PbSi2CGe2 (Imm2)

This crystal was modelled from SnSi2CGe2 (Imm2; itself made from SiGe by substitution) by replacing Sn by Pb.

Method
The geometry is from PBEsol (VASP, 520 eV cutoff) under symmetry constraints. Values from the machine-learned potential MACE-MPA-0 follow a separate relaxation.

Computing times, on virtual CPUs of a shared server
Method | k-points | One run
PBEsol (VASP) | 11×11×11 | 4.9 min on 2 CPUs
r2SCAN (VASP) | 11×11×11 | 4.6 min on 8 CPUs
MACE-MPA-0 | n/a | under 1 s on 1 CPU
One run is the wall time to compute the 6-atom cell from scratch, at fixed geometry with those k-points, plus any analysis of its bands, orbitals and charges, which differs between methods.

The cell's proportions changed by 51% as it relaxed. A machine-learned potential finds that this structure, once disturbed, distorts and gains at least 25 meV per atom. The density of states is a broadened average over interpolated bands, and can be 20% or more from the value at the Fermi level itself. The formation energy's elemental references include diamond-cubic C.

Structure
{"space_group": "Imm2 (No. 44)", "abc_angstrom": [3.111, 3.783, 21.31], "angles": [90, 90, 90], "sites": [["C", "2b", 0.5, 0, 0.2808], ["Si", "2a", 0, 0, 0.9837], ["Si", "2a", 0, 0, 0.3248], ["Ge", "2b", 0, 0.5, 0.0552], ["Ge", "2b", 0, 0.5, 0.3971], ["Pb", "2a", 0, 0, 0.7084]]}

Properties
Property | PBEsol | MACE-MPA-0
Formation energy (eV/atom) | 0.436 | 0.405
Volume per atom (Å³) | 20.90 | 21.69
Bulk modulus (GPa) | n/a | 42
Density of states at E_F (states/eV per atom) | 0.38 | n/a
Highest phonon at Γ (cm⁻¹) | n/a | 675

It has no band gap in PBEsol. Local-orbital PBE in the program CP2K disagrees on the highest TO phonon at Γ, giving 896 cm⁻¹.

Stability
At 0 K, local-orbital PBE in the program CP2K finds no imaginary vibration at the zone centre, though MACE-MPA-0 finds it unstable, with imaginary vibration in a supercell of 48 atoms (down to 109i cm⁻¹). In PBEsol it is unstable against its elements.